Relaxed structures: Sc4SbS2

In Sc4SbS2, a fraction x of the Sb atoms was replaced by Ta. Every composition used one cell of 14 atoms with 2 of these sites, and the atoms and the lattice relaxed.

Sc4SbS2 (Cmcm), relaxed in OFR2 (VASP):
{"group": "Cmcm", "cell": {"a": 3.788, "b": 12.043, "c": 12.294}, "sites": [["S", "8f", 0, 0.367, 0.0581], ["Sb", "4c", 0, 0.1076, 0.25], ["Sc", "4a", 0, 0, 0], ["Sc", "4c", 0, 0.4295, 0.25], ["Sc", "8f", 0, 0.2631, 0.6168]]}

Sc8TaSbS4 (Amm2), unstable to distortion according to a learned potential, relaxed in PBEsol (our DFT code):
{"group": "Amm2", "cell": {"a": 12.614, "b": 3.654, "c": 12.05}, "sites": [["S", "4c", 0.1953, 0, 0.3643], ["S", "4c", 0.3099, 0, 0.6329], ["Sb", "2b", 0.5, 0, 0.8938], ["Sc", "2a", 0, 0, 0.4228], ["Sc", "2b", 0.5, 0, 0.5759], ["Sc", "4c", 0.1286, 0, 0.7297], ["Sc", "4c", 0.2216, 0, 0.0098], ["Sc", "4c", 0.3669, 0, 0.2669], ["Ta", "2a", 0, 0, 0.1004]]}

Sc8TaSbS4 (Amm2), unstable to distortion according to a learned potential, relaxed in OFR2 (VASP):
{"group": "Amm2", "cell": {"a": 12.774, "b": 3.641, "c": 12.219}, "sites": [["S", "4c", 0.1987, 0, 0.3651], ["S", "4c", 0.3102, 0, 0.6318], ["Sb", "2b", 0.5, 0, 0.8925], ["Sc", "2a", 0, 0, 0.42], ["Sc", "2b", 0.5, 0, 0.5745], ["Sc", "4c", 0.1282, 0, 0.7304], ["Sc", "4c", 0.2143, 0, 0.0131], ["Sc", "4c", 0.3689, 0, 0.2659], ["Ta", "2a", 0, 0, 0.1003]]}

Sc8TaSbS4 (Amm2), unstable to distortion according to a learned potential, relaxed in HSE06 (our DFT code):
{"group": "Amm2", "cell": {"a": 12.942, "b": 3.613, "c": 12.386}, "sites": [["S", "4c", 0.1886, 0, 0.6304], ["S", "4c", 0.2982, 0, 0.3659], ["Sb", "2a", 0, 0, 0.8907], ["Sc", "2a", 0, 0, 0.5737], ["Sc", "2b", 0.5, 0, 0.4173], ["Sc", "4c", 0.1305, 0, 0.2647], ["Sc", "4c", 0.2889, 0, 0.0157], ["Sc", "4c", 0.3691, 0, 0.7313], ["Ta", "2b", 0.5, 0, 0.1023]]}

Sc4TaS2 (Cmcm), unstable to distortion according to a learned potential, relaxed in PBEsol (our DFT code):
{"group": "Cmcm", "cell": {"a": 3.383, "b": 12.721, "c": 12.708}, "sites": [["S", "8f", 0, 0.3612, 0.0592], ["Sc", "4a", 0, 0, 0], ["Sc", "4c", 0, 0.4128, 0.25], ["Sc", "8f", 0, 0.2786, 0.6191], ["Ta", "4c", 0, 0.0909, 0.25]]}

Sc4TaS2 (Cmcm), unstable to distortion according to a learned potential, relaxed in OFR2 (VASP):
{"group": "Cmcm", "cell": {"a": 3.405, "b": 12.796, "c": 12.805}, "sites": [["S", "8f", 0, 0.3611, 0.5587], ["Sc", "4a", 0, 0, 0], ["Sc", "4c", 0, 0.412, 0.75], ["Sc", "8f", 0, 0.2794, 0.1199], ["Ta", "4c", 0, 0.0906, 0.75]]}

Sc4TaS2 (Cmcm), unstable to distortion according to a learned potential, relaxed in HSE06 (our DFT code):
{"group": "Cmcm", "cell": {"a": 3.427, "b": 12.854, "c": 12.888}, "sites": [["S", "8f", 0, 0.3616, 0.5593], ["Sc", "4a", 0, 0, 0], ["Sc", "4c", 0, 0.412, 0.75], ["Sc", "8f", 0, 0.2802, 0.1182], ["Ta", "4c", 0, 0.0921, 0.75]]}
